Relaxed structures: Ta3W5

In Ta3W5, one Ta atom in 12 was replaced by V, Zr or Nb. All runs used one cell of 32 atoms, in which the atoms and the lattice relaxed.

Ta3W5 (Im-3m), relaxed in PBEsol:
{"group": "Im-3m", "cell": {"a": 6.387}, "sites": [["Ta", "6b", 0, 0, 0.5], ["W", "2a", 0, 0, 0], ["W", "8c", 0.25, 0.25, 0.25]]}

Ta3W5 (Im-3m), relaxed in HISS:
{"group": "Im-3m", "cell": {"a": 6.401}, "sites": [["Ta", "6b", 0, 0, 0.5], ["W", "2a", 0, 0, 0], ["W", "8c", 0.25, 0.25, 0.25]]}

Ta3W5 (Im-3m), relaxed in HSE06:
{"group": "Im-3m", "cell": {"a": 6.41}, "sites": [["Ta", "6b", 0, 0, 0.5], ["W", "2a", 0, 0, 0], ["W", "8c", 0.25, 0.25, 0.25]]}

V substituting for Ta in Ta3W5 (Im-3m), 1 in 12, relaxed in r2SCAN:
{"group": "I4/mmm", "cell": {"a": 9.053, "c": 12.806}, "sites": [["Ta", "2b", 0, 0, 0.5], ["Ta", "4d", 0, 0.5, 0.25], ["Ta", "8f", 0.25, 0.25, 0.25], ["Ta", "8h", 0.2494, 0.2494, 0], ["V", "2a", 0, 0, 0], ["W", "4c", 0, 0.5, 0], ["W", "4e", 0, 0, 0.2492], ["W", "16n", 0, 0.247, 0.1236], ["W", "16n", 0, 0.2505, 0.3748]]}

V substituting for Ta in Ta3W5 (Im-3m), 1 in 12, relaxed in PBEsol:
{"group": "I4/mmm", "cell": {"a": 9.007, "c": 12.743}, "sites": [["Ta", "2b", 0, 0, 0.5], ["Ta", "4d", 0, 0.5, 0.25], ["Ta", "8f", 0.25, 0.25, 0.25], ["Ta", "8h", 0.2493, 0.2493, 0], ["V", "2a", 0, 0, 0], ["W", "4c", 0, 0.5, 0], ["W", "4e", 0, 0, 0.2491], ["W", "16n", 0, 0.2471, 0.1237], ["W", "16n", 0, 0.2505, 0.3748]]}

V substituting for Ta in Ta3W5 (Im-3m), 1 in 12, relaxed in HSE06:
{"group": "I4/mmm", "cell": {"a": 9.039, "c": 12.786}, "sites": [["Ta", "2b", 0, 0, 0.5], ["Ta", "4d", 0, 0.5, 0.25], ["Ta", "8f", 0.25, 0.25, 0.25], ["Ta", "8h", 0.2496, 0.2496, 0], ["V", "2a", 0, 0, 0], ["W", "4c", 0, 0.5, 0], ["W", "4e", 0, 0, 0.2493], ["W", "16n", 0, 0.2466, 0.1234], ["W", "16n", 0, 0.2506, 0.3748]]}

Zr substituting for Ta in Ta3W5 (Im-3m), 1 in 12, relaxed in r2SCAN:
{"group": "I4/mmm", "cell": {"a": 9.096, "c": 12.863}, "sites": [["Ta", "2b", 0, 0, 0.5], ["Ta", "4d", 0, 0.5, 0.25], ["Ta", "8f", 0.25, 0.25, 0.25], ["Ta", "8h", 0.2495, 0.2495, 0.5], ["W", "4c", 0, 0.5, 0], ["W", "4e", 0, 0, 0.2507], ["W", "16n", 0, 0.2495, 0.3753], ["W", "16n", 0, 0.2525, 0.1263], ["Zr", "2a", 0, 0, 0]]}

Zr substituting for Ta in Ta3W5 (Im-3m), 1 in 12, relaxed in PBEsol:
{"group": "I4/mmm", "cell": {"a": 9.047, "c": 12.796}, "sites": [["Ta", "2b", 0, 0, 0.5], ["Ta", "4d", 0, 0.5, 0.25], ["Ta", "8f", 0.25, 0.25, 0.25], ["Ta", "8h", 0.2494, 0.2494, 0.5], ["W", "4c", 0, 0.5, 0], ["W", "4e", 0, 0, 0.2507], ["W", "16n", 0, 0.2496, 0.3752], ["W", "16n", 0, 0.2522, 0.1261], ["Zr", "2a", 0, 0, 0]]}

Zr substituting for Ta in Ta3W5 (Im-3m), 1 in 12, relaxed in HSE06:
{"group": "I4/mmm", "cell": {"a": 9.081, "c": 12.845}, "sites": [["Ta", "2b", 0, 0, 0.5], ["Ta", "4d", 0, 0.5, 0.25], ["Ta", "8f", 0.25, 0.25, 0.25], ["Ta", "8h", 0.2496, 0.2496, 0.5], ["W", "4c", 0, 0.5, 0], ["W", "4e", 0, 0, 0.2506], ["W", "16n", 0, 0.2495, 0.3753], ["W", "16n", 0, 0.2524, 0.1263], ["Zr", "2a", 0, 0, 0]]}

Nb substituting for Ta in Ta3W5 (Im-3m), 1 in 12, relaxed in r2SCAN:
{"group": "I4/mmm", "cell": {"a": 9.078, "c": 12.84}, "sites": [["Nb", "2a", 0, 0, 0], ["Ta", "2b", 0, 0, 0.5], ["Ta", "4d", 0, 0.5, 0.25], ["Ta", "8f", 0.25, 0.25, 0.25], ["Ta", "8h", 0.2496, 0.2496, 0.5], ["W", "4c", 0, 0.5, 0], ["W", "4e", 0, 0, 0.2504], ["W", "16n", 0, 0.2497, 0.1249], ["W", "16n", 0, 0.2501, 0.375]]}

Nb substituting for Ta in Ta3W5 (Im-3m), 1 in 12, relaxed in PBEsol:
{"group": "I4/mmm", "cell": {"a": 9.032, "c": 12.774}, "sites": [["Nb", "2a", 0, 0, 0], ["Ta", "2b", 0, 0, 0.5], ["Ta", "4d", 0, 0.5, 0.25], ["Ta", "8f", 0.25, 0.25, 0.25], ["Ta", "8h", 0.2497, 0.2497, 0.5], ["W", "4c", 0, 0.5, 0], ["W", "4e", 0, 0, 0.2503], ["W", "16n", 0, 0.2497, 0.1249], ["W", "16n", 0, 0.2501, 0.375]]}

Nb substituting for Ta in Ta3W5 (Im-3m), 1 in 12, relaxed in HISS:
{"group": "I4/mmm", "cell": {"a": 9.05, "c": 12.802}, "sites": [["Nb", "2a", 0, 0, 0], ["Ta", "2b", 0, 0, 0.5], ["Ta", "4d", 0, 0.5, 0.25], ["Ta", "8f", 0.25, 0.25, 0.25], ["Ta", "8h", 0.2495, 0.2495, 0.5], ["W", "4c", 0, 0.5, 0], ["W", "4e", 0, 0, 0.2505], ["W", "16n", 0, 0.2495, 0.1248], ["W", "16n", 0, 0.2502, 0.3749]]}

Nb substituting for Ta in Ta3W5 (Im-3m), 1 in 12, relaxed in HSE06:
{"group": "I4/mmm", "cell": {"a": 9.064, "c": 12.82}, "sites": [["Nb", "2a", 0, 0, 0], ["Ta", "2b", 0, 0, 0.5], ["Ta", "4d", 0, 0.5, 0.25], ["Ta", "8f", 0.25, 0.25, 0.25], ["Ta", "8h", 0.2496, 0.2496, 0.5], ["W", "4c", 0, 0.5, 0], ["W", "4e", 0, 0, 0.2504], ["W", "16n", 0, 0.2495, 0.1248], ["W", "16n", 0, 0.2501, 0.3749]]}
